Computed properties of Pt2Ag5Au5 (Pmmm)

Pt2Ag5Au5 was built from PtAg5 (P4/mmm) by making a 1 + 1 superlattice of Ag and Au (110) planes ({100} on the underlying cubic axes).

r2SCAN: meta-GGA DFT (VASP), gave the structure
PBEsol: plane-wave DFT (Quantum ESPRESSO), relaxed for itself
PET-MAD-S 1.6: machine-learned potential, relaxed for itself
LDA: all-electron DFT (FLEUR), at the r2SCAN geometry

Computing times, on virtual CPUs of a shared AMD EPYC server
Method | k-points | One run
r2SCAN (VASP) | 9×9×3 | not given
r2SCAN (GPAW) | 9×9×3 | 5.9 min on 8 CPUs
PBEsol (Quantum ESPRESSO) | 9×9×3 | not given
LDA (FLEUR) | 9×9×3 | not given
rSCAN (VASP) | 9×9×3 | not given
PET-MAD-S 1.6 | n/a | under 1 s on 1 CPU
One run is the wall time to compute the 12-atom cell from scratch, at fixed geometry with those k-points, plus any analysis of its bands, orbitals and charges, which differs between methods.

The density of states is a broadened average over interpolated bands, and can be 20% or more from the value at the Fermi level itself.

Method | Formation energy (eV/atom) | Volume per atom (Å³) | Bulk modulus (GPa) | Density of states within 0.4 eV of E_F (states/eV per atom)
r2SCAN | −0.053 | 16.98 | n/a | 0.34
PBEsol | −0.033 | 16.39 | n/a | 0.38
PET-MAD-S 1.6 | −0.027 | 17.15 | 118 | n/a
LDA | n/a | n/a | n/a | 0.39

It has no band gap in r2SCAN. The force field EAM disagrees on the bulk modulus, giving 152 GPa.

At 0 K, PET-MAD-S 1.6 finds no imaginary vibration in a supercell of 48 atoms.

data_Pt2Ag5Au5
_symmetry_space_group_name_H-M 'Pmmm'
_symmetry_Int_Tables_number 47
_cell_length_a 4.068
_cell_length_b 4.113
_cell_length_c 12.177
_cell_angle_alpha 90
_cell_angle_beta 90
_cell_angle_gamma 90
loop_
_atom_site_label
_atom_site_fract_x
_atom_site_fract_y
_atom_site_fract_z
Au1 0.5 0 0.5
Ag1 0 0.5 0.5
Au2 0 0 0.3306
Ag2 0.5 0.5 0.33
Au3 0.5 0 0.161
Ag3 0 0.5 0.1621
Pt1 0 0 0
Pt2 0.5 0.5 0